Relaxed structures: Hf15TiZn4Ge4C8

A second Ti atom was put on Hf sites at different distances from the first, in Ti-doped Hf4ZnGeC2. All runs used one cell of 32 atoms, in which the atoms and the lattice relaxed.

Hf15TiZn4Ge4C8 (P3m1), relaxed in r2SCAN:
{"group": "P3m1", "cell": {"a": 6.535, "c": 13.764}, "sites": [["C", "1c", "2/3", "1/3", 0.2519], ["C", "1c", "2/3", "1/3", 0.7475], ["C", "3d", 0.1656, 0.3312, 0.2524], ["C", "3d", 0.1676, 0.3353, 0.7455], ["Ge", "1a", 0, 0, 0.4995], ["Ge", "3d", 0.5, 0.0001, 0.4992], ["Hf", "1a", 0, 0, 0.8338], ["Hf", "1b", "1/3", "2/3", 0.3429], ["Hf", "1b", "1/3", "2/3", 0.6552], ["Hf", "3d", 0.0002, 0.5001, 0.8385], ["Hf", "3d", 0.0006, 0.5003, 0.1611], ["Hf", "3d", 0.3333, 0.1666, 0.3436], ["Hf", "3d", 0.3344, 0.1672, 0.6551], ["Ti", "1a", 0, 0, 0.1733], ["Zn", "1b", "1/3", "2/3", 0.999], ["Zn", "3d", 0.2927, 0.1463, 0.0036]]}

Hf15TiZn4Ge4C8 (P3m1), relaxed in PBEsol:
{"group": "P3m1", "cell": {"a": 6.477, "c": 13.73}, "sites": [["C", "1c", "2/3", "1/3", 0.2517], ["C", "1c", "2/3", "1/3", 0.7477], ["C", "3d", 0.1654, 0.3308, 0.2517], ["C", "3d", 0.1675, 0.335, 0.7462], ["Ge", "1a", 0, 0, 0.4994], ["Ge", "3d", 0.0006, 0.5003, 0.4992], ["Hf", "1a", 0, 0, 0.8343], ["Hf", "1b", "1/3", "2/3", 0.3423], ["Hf", "1b", "1/3", "2/3", 0.6557], ["Hf", "3d", 0.0003, 0.5002, 0.161], ["Hf", "3d", 0.3333, 0.1667, 0.3432], ["Hf", "3d", 0.3342, 0.1671, 0.6555], ["Hf", "3d", 0.5001, 0.0001, 0.8386], ["Ti", "1a", 0, 0, 0.1733], ["Zn", "1b", "1/3", "2/3", 0.999], ["Zn", "3d", 0.2962, 0.1481, 0.0036]]}

Hf7TiZn2Ge2C4 (Cm), close pair, relaxed in r2SCAN:
{"group": "Cm", "cell": {"a": 11.277, "b": 6.512, "c": 13.734, "beta": 90.03}, "sites": [["C", "2a", 0.1647, 0, 0.7458], ["C", "2a", 0.1656, 0.5, 0.2555], ["C", "2a", 0.167, 0, 0.253], ["C", "2a", 0.1679, 0.5, 0.7462], ["C", "4b", 0.4167, 0.2478, 0.2549], ["C", "4b", 0.4174, 0.255, 0.7454], ["Ge", "2a", 0.3332, 0, 0.5008], ["Ge", "2a", 0.3417, 0.5, 0.5031], ["Ge", "4b", 0.079, 0.2376, 0.5034], ["Hf", "2a", 0.0001, 0.5, 0.3465], ["Hf", "2a", 0.0003, 0.5, 0.6556], ["Hf", "2a", 0.0004, 0, 0.3436], ["Hf", "2a", 0.3329, 0.5, 0.1662], ["Hf", "2a", 0.3332, 0, 0.162], ["Hf", "2a", 0.3339, 0, 0.8364], ["Hf", "4b", 0.0831, 0.2497, 0.8377], ["Hf", "4b", 0.0831, 0.2505, 0.1616], ["Hf", "4b", 0.2495, 0.2496, 0.3467], ["Hf", "4b", 0.25, 0.2502, 0.6548], ["Ti", "2a", 0.3343, 0.5, 0.8255], ["Ti", "2a", 0.5, 0.5, 0.6626], ["Zn", "2a", 0.4803, 0.5, 0.9962], ["Zn", "2a", 0.4981, 0, 0.0003], ["Zn", "4b", 0.2611, 0.2775, 0.9957]]}

Hf7TiZn2Ge2C4 (Cm), close pair, relaxed in PBEsol:
{"group": "Cm", "cell": {"a": 11.177, "b": 6.455, "c": 13.699, "beta": 90.03}, "sites": [["C", "2a", 0.1645, 0, 0.7459], ["C", "2a", 0.1656, 0.5, 0.2548], ["C", "2a", 0.1669, 0, 0.2528], ["C", "2a", 0.1681, 0.5, 0.7472], ["C", "4b", 0.4166, 0.248, 0.2543], ["C", "4b", 0.4174, 0.2554, 0.7459], ["Ge", "2a", 0.3335, 0, 0.5009], ["Ge", "2a", 0.3413, 0.5, 0.5032], ["Ge", "4b", 0.0791, 0.2386, 0.5035], ["Hf", "2a", 0.0001, 0.5, 0.346], ["Hf", "2a", 0.0003, 0, 0.3434], ["Hf", "2a", 0.0004, 0.5, 0.6562], ["Hf", "2a", 0.3329, 0.5, 0.1657], ["Hf", "2a", 0.333, 0, 0.1619], ["Hf", "2a", 0.3337, 0, 0.8363], ["Hf", "4b", 0.0832, 0.2495, 0.8379], ["Hf", "4b", 0.0832, 0.2502, 0.1615], ["Hf", "4b", 0.2496, 0.2497, 0.3463], ["Hf", "4b", 0.25, 0.2504, 0.6553], ["Ti", "2a", 0, 0, 0.663], ["Ti", "2a", 0.3343, 0.5, 0.8255], ["Zn", "2a", 0.4821, 0.5, 0.9963], ["Zn", "2a", 0.4981, 0, 0.0002], ["Zn", "4b", 0.2602, 0.2745, 0.9957]]}

Hf7TiZn2Ge2C4 (P3m1), middle pair, relaxed in r2SCAN:
{"group": "P3m1", "cell": {"a": 6.512, "c": 13.731}, "sites": [["C", "1c", "2/3", "1/3", 0.2534], ["C", "1c", "2/3", "1/3", 0.7464], ["C", "3d", 0.167, 0.3341, 0.7452], ["C", "3d", 0.1677, 0.3355, 0.2545], ["Ge", "1a", 0, 0, 0.4994], ["Ge", "3d", 0.0161, 0.5081, 0.4967], ["Hf", "1a", 0, 0, 0.8337], ["Hf", "1b", "1/3", "2/3", 0.6565], ["Hf", "3d", 0.0016, 0.5008, 0.1623], ["Hf", "3d", 0.3334, 0.1667, 0.345], ["Hf", "3d", 0.3348, 0.1674, 0.6534], ["Hf", "3d", 0.5001, 0.0002, 0.8384], ["Ti", "1a", 0, 0, 0.1751], ["Ti", "1b", "1/3", "2/3", 0.3367], ["Zn", "1b", "1/3", "2/3", 0.9994], ["Zn", "3d", 0.2925, 0.1463, 0.0043]]}

Hf7TiZn2Ge2C4 (P3m1), middle pair, relaxed in PBEsol:
{"group": "P3m1", "cell": {"a": 6.455, "c": 13.695}, "sites": [["C", "1c", "2/3", "1/3", 0.2529], ["C", "1c", "2/3", "1/3", 0.7467], ["C", "3d", 0.167, 0.334, 0.7458], ["C", "3d", 0.1677, 0.3354, 0.2539], ["Ge", "1a", 0, 0, 0.4993], ["Ge", "3d", 0.0161, 0.508, 0.4966], ["Hf", "1a", 0, 0, 0.8341], ["Hf", "1b", "1/3", "2/3", 0.6569], ["Hf", "3d", 0.0013, 0.5007, 0.1622], ["Hf", "3d", 0.3336, 0.1668, 0.3446], ["Hf", "3d", 0.3346, 0.1673, 0.6538], ["Hf", "3d", 0.5003, 0.0006, 0.8385], ["Ti", "1a", 0, 0, 0.1753], ["Ti", "1b", "1/3", "2/3", 0.3361], ["Zn", "1b", "1/3", "2/3", 0.9993], ["Zn", "3d", 0.2956, 0.1478, 0.0044]]}

Hf7TiZn2Ge2C4 (Aem2), far pair, relaxed in r2SCAN:
{"group": "Aem2", "cell": {"a": 13.737, "b": 6.511, "c": 11.273}, "sites": [["C", "4c", 0.2503, 0.25, 0.082], ["C", "4c", 0.252, 0.25, 0.5842], ["C", "8d", 0.2525, 0.0029, 0.8334], ["Ge", "4b", 0.5, 0, 0.1666], ["Ge", "4c", 0.4997, 0.25, 0.4166], ["Hf", "4c", 0.1636, 0.25, 0.4163], ["Hf", "4c", 0.343, 0.25, 0.2494], ["Hf", "4c", 0.3436, 0.25, 0.7499], ["Hf", "8d", 0.1591, 0.0005, 0.1669], ["Hf", "8d", 0.3437, 0.0007, 0.0003], ["Ti", "4c", 0.1717, 0.25, 0.9159], ["Zn", "4a", 0, 0, 0.482], ["Zn", "4c", 0.0048, 0.25, 0.7692]]}

Hf7TiZn2Ge2C4 (Aem2), far pair, relaxed in PBEsol:
{"group": "Aem2", "cell": {"a": 13.699, "b": 6.454, "c": 11.175}, "sites": [["C", "4c", 0.2499, 0.25, 0.4181], ["C", "4c", 0.2515, 0.25, 0.9159], ["C", "8d", 0.2516, 0.003, 0.6665], ["Ge", "4b", 0.5, 0, 0.3332], ["Ge", "4c", 0.4998, 0.25, 0.0836], ["Hf", "4c", 0.1632, 0.25, 0.0836], ["Hf", "4c", 0.3424, 0.25, 0.2505], ["Hf", "4c", 0.343, 0.25, 0.7501], ["Hf", "8d", 0.1589, 0.0005, 0.3333], ["Hf", "8d", 0.3432, 0.0006, 0.4998], ["Ti", "4c", 0.1717, 0.25, 0.5838], ["Zn", "4a", 0, 0, 0.0167], ["Zn", "4c", 0.0048, 0.25, 0.7318]]}
